Relaxed structures: GeBiSb3Te7

The amount of Br in GeBiSb3Te7 was varied, by putting it in place of one Te atom (site 5 of 7) in cells of 48 and 12 atoms. In each cell the atoms and the lattice relaxed.

Br substituting for Te (site 5 of 7) in GeBiSb3Te7 (P3m1), 3.57% Br, relaxed in rev-vdW-DF2 (VASP):
{"group": "P3m1", "cell": {"a": 8.692, "c": 23.573}, "sites": [["Bi", "1a", 0, 0, 0.3459], ["Bi", "3d", 0.0039, 0.502, 0.3424], ["Br", "1a", 0, 0, 0.5744], ["Ge", "1b", "1/3", "2/3", 0.5061], ["Ge", "3d", 0.3428, 0.1714, 0.5014], ["Sb", "1a", 0, 0, 0.0805], ["Sb", "1c", "2/3", "1/3", 0.6587], ["Sb", "1c", "2/3", "1/3", 0.9149], ["Sb", "3d", 0.1667, 0.3333, 0.9147], ["Sb", "3d", 0.1676, 0.3353, 0.6591], ["Sb", "3d", 0.5001, 0.0003, 0.0807], ["Te", "1a", 0, 0, 0.8424], ["Te", "1b", "1/3", "2/3", 0.267], ["Te", "1b", "1/3", "2/3", 0.7285], ["Te", "1b", "1/3", "2/3", 0.9978], ["Te", "1c", "2/3", "1/3", 0.1529], ["Te", "1c", "2/3", "1/3", 0.4349], ["Te", "3d", 0.0003, 0.5001, 0.8425], ["Te", "3d", 0.1664, 0.3329, 0.1527], ["Te", "3d", 0.1668, 0.3336, 0.4332], ["Te", "3d", 0.3321, 0.1661, 0.269], ["Te", "3d", 0.3331, 0.1666, 0.7308], ["Te", "3d", 0.3337, 0.1669, 0.9976], ["Te", "3d", 0.5001, 0.0001, 0.5745]]}

Br substituting for Te (site 5 of 7) in GeBiSb3Te7 (P3m1), 14.3% Br, relaxed in rev-vdW-DF2 (VASP):
12
Lattice="4.3848 0 0 -2.1924 3.7973 0 0 0 23.3315" pbc="T T T"
Sb 0 2.532 1.897
Te 2.192 1.266 3.577
Te 0 0 6.236
Bi 0 2.532 7.939
Te 2.192 1.266 10.153
Ge 0 0 11.624
Br 0 2.532 13.395
Sb 2.192 1.266 15.442
Te 0 0 17.013
Te 0 2.532 19.695
Sb 2.192 1.266 21.38
Te 0 0 23.305
